Crystal record: In7Te (Fm-3m)

The starting structure is a calculated one from the Alexandria database (agm003261634).

r2SCAN: meta-GGA DFT (our DFT code), gave the structure
PBEsol: plane-wave DFT (our DFT code), relaxed for itself
MACE-MPA-0: machine-learned potential, relaxed for itself

Computing times, on virtual CPUs of a shared AMD EPYC server
Method | k-points | One run
r2SCAN (our DFT code) | 7×7×7 | 38 s on 1 CPU
r2SCAN (GPAW) | 7×7×7 | not given
PBEsol (our DFT code) | 7×7×7 | 20 s on 1 CPU
r2SCAN+SOC (our DFT code) | 7×7×7 | 33 s on 2 CPUs
HSE06 (our DFT code) | 6×6×6 | 26 s on 8 CPUs
MACE-MPA-0 | n/a | under 1 s on 1 CPU
One run is the wall time to compute the 8-atom cell from scratch, at fixed geometry with those k-points, plus any analysis of its bands, orbitals and charges, which differs between methods.

The density of states is a broadened average over interpolated bands, and can be 20% or more from the value at the Fermi level itself. A review of the runs doubts the density of states from PBEsol (our DFT code), r2SCAN (our DFT code), r2SCAN+SOC (our DFT code) and HSE06 (our DFT code), as the k-mesh, or the interpolation on it, may be too coarse.

The crystal is cubic (Fm-3m). Its primitive cell in JSON:
{"lattice_angstrom": [[3.4001, 4.8085, -3.4001], [3.4001, 4.8085, 3.4001], [6.8003, 0.0, 0.0]], "species": ["In", "In", "In", "In", "In", "In", "In", "Te"], "fractional": [[0.0, 0.0, 0.0], [0.5, 0.0, 0.0], [0.5, 0.0, 0.5], [0.0, 0.5, 0.5], [0.0, 0.5, 0.0], [0.5, 0.5, 0.0], [0.0, 0.0, 0.5], [0.5, 0.5, 0.5]]}

Method | Formation energy (eV/atom) | Volume per atom (Å³) | Bulk modulus (GPa) | Density of states at E_F (states/eV per atom)
r2SCAN | −0.020 | 27.80 | n/a | 0.35
PBEsol | −0.025 | 26.65 | n/a | 0.38
MACE-MPA-0 | −0.051 | 28.42 | 28 | n/a

It has no band gap in r2SCAN, and the states at the Fermi level are mainly In p and In s. It has none in HSE06 either. With 10×10×10 k-points in place of 7×7×7, r2SCAN gives a density of states at E_F of 0.42 states/eV per atom.

At 0 K, the hybrid HSE06 in our DFT code finds almost no stiffness against one strain.